Relaxed structures: ZrTiZn4

Biaxial strain was applied to ZrTiZn4 in the (001) plane. Positive strain is tensile. The atoms and the rest of the lattice relaxed, so that the only stress is the imposed one.

ZrTiZn4 (F-43m), spin-polarized, relaxed in BEEF-vdW (VASP):
{"group": "F-43m", "cell": {"a": 7.319}, "sites": [["Ti", "4d", 0.25, 0.25, 0.75], ["Zn", "16e", 0.1249, 0.1249, 0.3751], ["Zr", "4a", 0, 0, 0]]}

ZrTiZn4 (F-43m), +0.75% biaxial strain in the (001) plane, spin-polarized, relaxed in r2SCAN (our DFT code):
{"group": "I-4m2", "cell": {"a": 5.145, "c": 7.186}, "sites": [["Ti", "2d", 0, 0.5, 0.75], ["Zn", "8i", 0, 0.2502, 0.3756], ["Zr", "2a", 0, 0, 0]]}

ZrTiZn4 (F-43m), +0.75% biaxial strain in the (001) plane, spin-polarized, relaxed in PBEsol (our DFT code):
{"group": "I-4m2", "cell": {"a": 5.1, "c": 7.12}, "sites": [["Ti", "2d", 0, 0.5, 0.75], ["Zn", "8i", 0, 0.25, 0.3757], ["Zr", "2a", 0, 0, 0]]}

ZrTiZn4 (F-43m), +1.5% biaxial strain in the (001) plane, spin-polarized, relaxed in r2SCAN (our DFT code):
{"group": "I-4m2", "cell": {"a": 5.183, "c": 7.151}, "sites": [["Ti", "2c", 0, 0.5, 0.25], ["Zn", "8i", 0, 0.2506, 0.624], ["Zr", "2a", 0, 0, 0]]}

ZrTiZn4 (F-43m), +1.5% biaxial strain in the (001) plane, spin-polarized, relaxed in PBEsol (our DFT code):
{"group": "I-4m2", "cell": {"a": 5.138, "c": 7.082}, "sites": [["Ti", "2c", 0, 0.5, 0.25], ["Zn", "8i", 0, 0.2505, 0.6239], ["Zr", "2a", 0, 0, 0]]}

ZrTiZn4 (F-43m), +2.25% biaxial strain in the (001) plane, spin-polarized, relaxed in r2SCAN (our DFT code):
{"group": "I-4m2", "cell": {"a": 5.222, "c": 7.116}, "sites": [["Ti", "2d", 0, 0.5, 0.75], ["Zn", "8i", 0, 0.2512, 0.3764], ["Zr", "2a", 0, 0, 0]]}

ZrTiZn4 (F-43m), +2.25% biaxial strain in the (001) plane, spin-polarized, relaxed in PBEsol (our DFT code):
{"group": "I-4m2", "cell": {"a": 5.176, "c": 7.045}, "sites": [["Ti", "2d", 0, 0.5, 0.75], ["Zn", "8i", 0, 0.251, 0.3766], ["Zr", "2a", 0, 0, 0]]}

ZrTiZn4 (F-43m), +2.25% biaxial strain in the (001) plane, spin-polarized, relaxed in BEEF-vdW (VASP):
{"group": "I-4m2", "cell": {"a": 5.292, "c": 7.209}, "sites": [["Ti", "2d", 0, 0.5, 0.75], ["Zn", "8i", 0, 0.251, 0.3763], ["Zr", "2a", 0, 0, 0]]}

ZrTiZn4 (F-43m), +2.25% biaxial strain in the (001) plane, spin-polarized, relaxed in HSE06 (our DFT code):
{"group": "I-4m2", "cell": {"a": 5.262, "c": 7.177}, "sites": [["Ti", "2c", 0, 0.5, 0.25], ["Zn", "8i", 0, 0.2515, 0.6238], ["Zr", "2a", 0, 0, 0]]}

ZrTiZn4 (F-43m), +2.25% biaxial strain in the (001) plane, other dimensions held, spin-polarized, relaxed in r2SCAN (our DFT code):
{"group": "I-4m2", "cell": {"a": 5.222, "c": 7.222}, "sites": [["Ti", "2d", 0, 0.5, 0.75], ["Zn", "8i", 0, 0.2506, 0.3759], ["Zr", "2a", 0, 0, 0]]}

ZrTiZn4 (F-43m), +2.25% biaxial strain in the (001) plane, other dimensions held, spin-polarized, relaxed in PBEsol (our DFT code):
{"group": "I-4m2", "cell": {"a": 5.176, "c": 7.159}, "sites": [["Ti", "2d", 0, 0.5, 0.75], ["Zn", "8i", 0, 0.2504, 0.376], ["Zr", "2a", 0, 0, 0]]}
